Relaxed structures: InGaP2

Films of InGaP2 with (11-20) faces were cut to different thicknesses. Each has the bulk's composition, and bare surfaces. Indices refer to the conventional cell of the ordered crystal (R3m). On the cubic axes of the simpler crystal in which Ga and In aren't told apart, (11-20) is of the type {110}. The in-plane lattice was held at the bulk's, and all atoms relaxed.

The (11-20) surface of InGaP2 (R3m), 4.0 Å film, relaxed in PBEsol (VASP):
8
Lattice="6.9534 0.0007 0 -2.2998 6.5324 0 0 0 14.9996" pbc="T T F"
P -0.874 5.661 6.173
P 3.568 2.261 6.404
Ga 3.284 0.082 7.186
In 5.641 3.43 7.226
In 6.791 0.163 7.773
Ga 2.135 3.348 7.813
P 2.419 5.527 8.595
P 0.276 2.394 8.827

The (11-20) surface of InGaP2 (R3m), 6.0 Å film, relaxed in PBEsol (VASP):
12
Lattice="6.9534 0.0007 0 -2.2998 6.5324 0 0 0 16.9992" pbc="T T F"
P -1.046 5.807 6.193
P 3.374 2.38 6.38
In 5.646 3.387 6.773
Ga 3.289 0.109 6.927
P 0.255 2.398 8.5
Ga 2.517 3.116 8.5
P 2.411 5.549 8.5
In -2.1 6.402 8.5
Ga 3.289 0.109 10.073
In 5.646 3.387 10.226
P 3.374 2.38 10.62
P -1.046 5.807 10.806

The (11-20) surface of InGaP2 (R3m), 8.0 Å film, relaxed in PBEsol (VASP):
16
Lattice="6.9534 0.0007 0 -2.2998 6.5324 0 0 0 18.9989" pbc="T T F"
P -1.029 5.796 6.114
P 3.372 2.383 6.438
In 5.612 3.44 6.908
Ga 3.233 0.12 7.016
In -2.201 6.466 8.285
Ga 2.439 3.177 8.459
P 2.361 5.588 8.533
P 0.2 2.429 8.59
P -0.95 5.695 10.409
P 3.511 2.322 10.466
Ga 1.289 6.443 10.54
In -1.051 3.199 10.714
Ga 2.083 3.386 11.983
In 6.762 0.174 12.091
P 2.222 5.649 12.561
P 0.121 2.53 12.884
